Crystal record: CaSc2Te2Se2 (P2/m)

CaSc2Te2Se2 was derived from CaY2Te4 (P2/m) by replacing 50% of the Te by Se in an ordered pattern, then replacing Y by Sc.

PBEsol: plane-wave DFT (Quantum ESPRESSO), gave the structure
HSE06: hybrid DFT (VASP), at the PBEsol geometry
PET-OMat-S+D3(BJ): machine-learned potential, relaxed for itself

Computing times, on virtual CPUs of a shared server
Method | k-points | One run
PBEsol (Quantum ESPRESSO) | 4×7×4 | 2.6 min on 2 CPUs
HSE06 (VASP) | 2×4×2 | not given
PET-OMat-S+D3(BJ) | n/a | under 1 s on 1 CPU
One run is the wall time to compute the 7-atom cell from scratch, at fixed geometry with those k-points, plus any analysis of its bands, orbitals and charges, which differs between methods.

Spin-orbit coupling is left out of the properties listed below, though the crystal holds Te.

Method | Band gap (eV) | Formation energy (eV/atom) | Volume per atom (Å³) | Bulk modulus (GPa)
PBEsol | 0.33 | −1.554 | 27.49 | n/a
HSE06 | 1.20 | n/a | n/a | n/a
PET-OMat-S+D3(BJ) | n/a | −1.565 | 27.49 | 44

In PBEsol the gap is nearly direct; the valence edge is mainly Se p and Te p; the conduction edge is mainly Sc d. RPBE in the program GPAW has no result, as it didn't converge within the allowed steps. r2SCAN in the program GPAW has no result, as it didn't converge within the allowed steps.

At 0 K, PBEsol finds no imaginary vibration at the zone centre.

data_CaSc2Te2Se2
_symmetry_space_group_name_H-M 'P2/m'
_symmetry_Int_Tables_number 10
_cell_length_a 6.777
_cell_length_b 4.042
_cell_length_c 7.171
_cell_angle_alpha 90
_cell_angle_beta 101.59
_cell_angle_gamma 90
loop_
_atom_site_label
_atom_site_fract_x
_atom_site_fract_y
_atom_site_fract_z
Ca1 0.5 0 0.5
Sc1 0 0 0
Sc2 0.5 0.5 0
Te1 0.2092 0.5 0.256
Se1 0.714 0 0.199

Ca has 2 Se at 2.83 and 4 Te at 3.11 Å.